Nd2Ti3Mn2Fe12 (R-3m)

The starting structure is that of Y2Mn5Co12 (R-3m), with Y replaced by Nd, Co replaced by Fe, and the Mn on one of its sites replaced by Ti.

VASP relaxed the atoms and the lattice in PBE, with PBE PAW potentials (Ti_pv, Mn_pv, Fe_pv, Nd_3), a 520 eV cutoff, Gaussian smearing of 0.1 eV and 4×4×4 k-points along the computed cell's own vectors. The spins are collinear and spin–orbit coupling is left out, so no moment has an orbital part. An atom's moment is the part within a sphere round it, so the atoms' moments needn't add up to the cell's. In a test, such moments on V to Ni lay typically 0.2 to 0.4 μB from measured ordered moments. In a test, a search of spin orders like the one below ended with antiparallel spins for three in four known antiferromagnets, and with parallel ones for seven in eight ferromagnets.

Computing times, on virtual CPUs of a shared server
Method | k-points | Work | Runs | Total CPU time
PBE (VASP) | 4×4×4 | 1 cell of 19 atoms, relaxed | 6 | 8.6 h
A total includes any relaxation, mostly from another method's geometry, and further runs for band edges, spin states, other properties or references, whose cells and meshes can differ.

The 4f electrons of Nd are frozen in the core, as in Nd³⁺, so no computed moment includes theirs. By Hund's rules the free ion has 3.27 μB, from spin and orbit together, and a crystal's field can lower that. The PBE formation energy is against the pure elements, each relaxed by the same method, and has no fitted corrections. In a test on known compounds, such values lay typically 0.05 eV per atom from measured enthalpies, and over 0.18 in one case of ten.

Property | Method and value
Net spin moment of the 19-atom cell, without the 4f electrons of Nd | PBE gives 27.14 μB
Formation energy | PBE gives 0.029 eV/atom
Volume | PBE gives 14.61 Å³ per atom

In PBE the state given has antiparallel spins that don't cancel, and no gap or one of under 0.1 eV. Its spins started with sizes of 4 μB on Mn and 3 μB on Fe. The crystal was first relaxed from a start with parallel spins, and two other patterns of signs were then tried at that geometry. The first state is the one given. The nearest other had antiparallel spins that cancel, and lay 160 meV per atom of Fe or Mn above it. An order that wasn't tried may lie lower. The relaxation kept the symmetry of the atoms and their starting spins. Any distortions of under 0.02 Å were then averaged out.

As the formation energy is positive, the crystal is unstable against its elements in this method.

The crystal is trigonal, R-3m (No. 166, hexagonal axes), with a = 8.718 Å, c = 12.648 Å. These and the sites are of the conventional cell, and the computed one has 19 atoms.

Element | Site | Position | Spin moment in PBE, without the 4f electrons of Nd (μB)
Ti | 9d | 0, 1/2, 1/2 | −0.83
Mn | 6c | 0, 0, 0.0969 | 2.81
Fe | 18f | 0, 0.2855, 0 | 2.06
Fe | 18h | 0.0044, 0.5022, 0.1573 | 2.18
Nd | 6c | 0, 0, 0.3455 | −0.23